Relaxed structures: NdTaO4

Biaxial strain was applied to NdTaO4 in the (010) plane. Positive strain is tensile. Indices refer to the conventional cell of the ordered crystal (P2/c). The atoms and the rest of the lattice relaxed, so that the only stress is the imposed one.

NdTaO4 (P2/c), spin-polarized, relaxed in PBEsol (VASP):
{"group": "P2/c", "cell": {"a": 5.208, "b": 5.577, "c": 5.383, "beta": 97.14}, "sites": [["Nd", "2e", 0, 0.2286, 0.75], ["O", "4g", 0.2532, 0.0925, 0.1108], ["O", "4g", 0.2749, 0.4374, 0.4977], ["Ta", "2f", 0.5, 0.3177, 0.25]]}

NdTaO4 (P2/c), -2% biaxial strain in the (010) plane, spin-polarized, relaxed in PBEsol (VASP):
{"group": "P2/c", "cell": {"a": 5.104, "b": 5.694, "c": 5.276, "beta": 97.14}, "sites": [["Nd", "2e", 0, 0.2272, 0.75], ["O", "4g", 0.253, 0.0943, 0.1109], ["O", "4g", 0.2719, 0.4383, 0.5001], ["Ta", "2f", 0.5, 0.319, 0.25]]}

NdTaO4 (P2/c), -1% biaxial strain in the (010) plane, spin-polarized, relaxed in PBEsol (VASP):
{"group": "P2/c", "cell": {"a": 5.156, "b": 5.634, "c": 5.33, "beta": 97.14}, "sites": [["Nd", "2e", 0, 0.228, 0.75], ["O", "4g", 0.2531, 0.0933, 0.1106], ["O", "4g", 0.2734, 0.4378, 0.4989], ["Ta", "2f", 0.5, 0.3183, 0.25]]}

NdTaO4 (P2/c), +1% biaxial strain in the (010) plane, spin-polarized, relaxed in PBEsol (VASP):
{"group": "P2/c", "cell": {"a": 5.26, "b": 5.522, "c": 5.437, "beta": 97.14}, "sites": [["Nd", "2e", 0, 0.2292, 0.75], ["O", "4g", 0.2533, 0.0916, 0.1114], ["O", "4g", 0.2763, 0.4373, 0.4963], ["Ta", "2f", 0.5, 0.3171, 0.25]]}

NdTaO4 (P2/c), +2% biaxial strain in the (010) plane, spin-polarized, relaxed in PBEsol (VASP):
{"group": "P2/c", "cell": {"a": 5.312, "b": 5.431, "c": 5.491, "beta": 97.14}, "sites": [["Nd", "2e", 0, 0.2364, 0.75], ["O", "4g", 0.2556, 0.0846, 0.1096], ["O", "4g", 0.2756, 0.4415, 0.4884], ["Ta", "2f", 0.5, 0.3112, 0.25]]}

NdTaO4 (P2/c), +2% biaxial strain in the (010) plane, other dimensions held, spin-polarized, relaxed in PBEsol (VASP):
{"group": "P2/c", "cell": {"a": 5.312, "b": 5.577, "c": 5.491, "beta": 97.14}, "sites": [["Nd", "2e", 0, 0.2302, 0.75], ["O", "4g", 0.2532, 0.0949, 0.1132], ["O", "4g", 0.2779, 0.4376, 0.4958], ["Ta", "2f", 0.5, 0.3177, 0.25]]}
